Relaxed structures: Ni2CuInSb

In Ni2CuInSb, every Cu atom was replaced by Co, Ag or Au. Each began in the structure of Ni2CuInSb, and the atoms and the lattice relaxed within its symmetry.

Ni2CuInSb (P3m1), relaxed in WC (SIESTA):
{"group": "P3m1", "cell": {"a": 4.182, "c": 5.221}, "sites": [["Cu", "1b", "1/3", "2/3", 0.2401], ["In", "1a", 0, 0, 0.9929], ["Ni", "1a", 0, 0, 0.4841], ["Ni", "1b", "1/3", "2/3", 0.7383], ["Sb", "1c", "2/3", "1/3", 0.5445]]}

Ni2CoInSb (P3m1), relaxed in WC (SIESTA):
{"group": "P3m1", "cell": {"a": 4.136, "c": 5.178}, "sites": [["Co", "1b", "1/3", "2/3", 0.2624], ["In", "1a", 0, 0, 0.0029], ["Ni", "1a", 0, 0, 0.5113], ["Ni", "1b", "1/3", "2/3", 0.7527], ["Sb", "1c", "2/3", "1/3", 0.4707]]}

Ni2AgInSb (P3m1), relaxed in WC (SIESTA):
{"group": "P3m1", "cell": {"a": 4.242, "c": 5.444}, "sites": [["Ag", "1b", "1/3", "2/3", 0.2307], ["In", "1a", 0, 0, 0.9832], ["Ni", "1a", 0, 0, 0.4857], ["Ni", "1b", "1/3", "2/3", 0.7298], ["Sb", "1c", "2/3", "1/3", 0.5705]]}

Ni2AuInSb (P3m1), relaxed in WC (SIESTA):
{"group": "P3m1", "cell": {"a": 4.255, "c": 5.411}, "sites": [["Au", "1b", "1/3", "2/3", 0.2274], ["In", "1a", 0, 0, 0.9856], ["Ni", "1a", 0, 0, 0.4921], ["Ni", "1b", "1/3", "2/3", 0.7295], ["Sb", "1c", "2/3", "1/3", 0.5655]]}

Ni2AuInSb (P3m1), held on the lattice of Ni2CuInSb, relaxed in PBEsol (VASP):
{"group": "P3m1", "cell": {"a": 4.155, "c": 5.21}, "sites": [["Au", "1b", "1/3", "2/3", 0.2298], ["In", "1a", 0, 0, 0.9838], ["Ni", "1a", 0, 0, 0.4882], ["Ni", "1b", "1/3", "2/3", 0.7323], ["Sb", "1c", "2/3", "1/3", 0.5659]]}

Ni2AuInSb (P3m1), held on the lattice of Ni2CuInSb, relaxed in WC (SIESTA):
{"group": "P3m1", "cell": {"a": 4.181, "c": 5.221}, "sites": [["Au", "1b", "1/3", "2/3", 0.2295], ["In", "1a", 0, 0, 0.9838], ["Ni", "1a", 0, 0, 0.4877], ["Ni", "1b", "1/3", "2/3", 0.7314], ["Sb", "1c", "2/3", "1/3", 0.5676]]}
